Orthorhombic LaYCo2 from first principles

The starting structure is a calculated one from the Alexandria database (agm003176254).

Method
Our DFT code relaxed the cell in r2SCAN, with our DFT code's soft PAW datasets, plane waves to 500 eV, Gaussian smearing of 0.1 eV. That geometry also served for the hybrid HSE06 (our DFT code) and PBEsol+SOC (VASP). A copy was also relaxed with PBEsol (our DFT code).

Computing times, on virtual CPUs of a shared AMD EPYC server
Method | k-points | One run
r2SCAN (our DFT code) | 9×10×10 | 80 s on 1 CPU
r2SCAN (VASP) | 9×10×10 | not given
PBEsol (our DFT code) | 9×10×10 | 39 s on 1 CPU
PBEsol+SOC (VASP) | 9×10×10 | not given
OFR2 (VASP) | 9×10×10 | not given
r2SCAN (our DFT code, second run) | 9×10×10 | 51 s on 1 CPU
HSE06 (our DFT code) | 9×10×10 | 60 s on 8 CPUs
PBEsol+DMFT (w2dynamics) | 10×10×10 | not given
One run is the wall time to compute the 4-atom cell from scratch, at fixed geometry with those k-points, plus any analysis of its bands, orbitals and charges, which differs between methods. DMFT's k-points and times are for primitive cells, which can have fewer atoms, and one run covers its bands and all the iterations of its loop.

The properties listed below are for a state with no moment on Co. HSE06 tends to make a metal's bands too wide and its moments too large, so a GGA is often nearer to measurement. The density of states is a broadened average over interpolated bands, and can be 20% or more from the value at the Fermi level itself. A review of the runs doubts the formation energy from r2SCAN (our DFT code), r2SCAN (our DFT code, second run) and HSE06 (our DFT code), as a missing or small moment may come from starting with too little spin, or none.

Structure
data_LaYCo2
_symmetry_space_group_name_H-M 'Amm2'
_symmetry_Int_Tables_number 38
_cell_length_a 3.903
_cell_length_b 4.137
_cell_length_c 10.582
_cell_angle_alpha 90
_cell_angle_beta 90
_cell_angle_gamma 90
loop_
_atom_site_label
_atom_site_fract_x
_atom_site_fract_y
_atom_site_fract_z
Co1 0 0 0.7053
Co2 0.5 0 0.6006
Y1 0.5 0 0.2838
La1 0 0 0.9984

Stability
At 0 K, PBEsol finds no imaginary vibration at the zone centre. In r2SCAN it is unstable against its elements.

Properties
Property | Method and value
Formation energy (eV/atom) | r2SCAN gives 0.061, PBEsol gives −0.094
Volume per atom (Å³) | r2SCAN gives 21.35, PBEsol gives 20.11
Bulk modulus (GPa) | PBEsol gives 60
Density of states at E_F (states/eV per atom) | r2SCAN gives 0.87, HSE06 gives 0.52, PBEsol gives 0.81, PBEsol+SOC gives 1.04
Shear modulus (GPa) | PBEsol gives 20
Debye temperature from elasticity (K) | PBEsol gives 207

It has no band gap in r2SCAN, and the states at the Fermi level are mainly Co d. It has none in HSE06 either. The machine-learned potential PET-OMat-S disagrees on the bulk modulus, giving 40 GPa. Dynamical mean-field theory (PBEsol+DMFT in w2dynamics; U = 7.3 eV and J = 0.88 eV on Co d; no 4f states) describes the paramagnet at 600 K. Such results depend on U and J. The paramagnet is a Fermi liquid. It has a mass enhancement of 1.4 and no large unscreened d moment.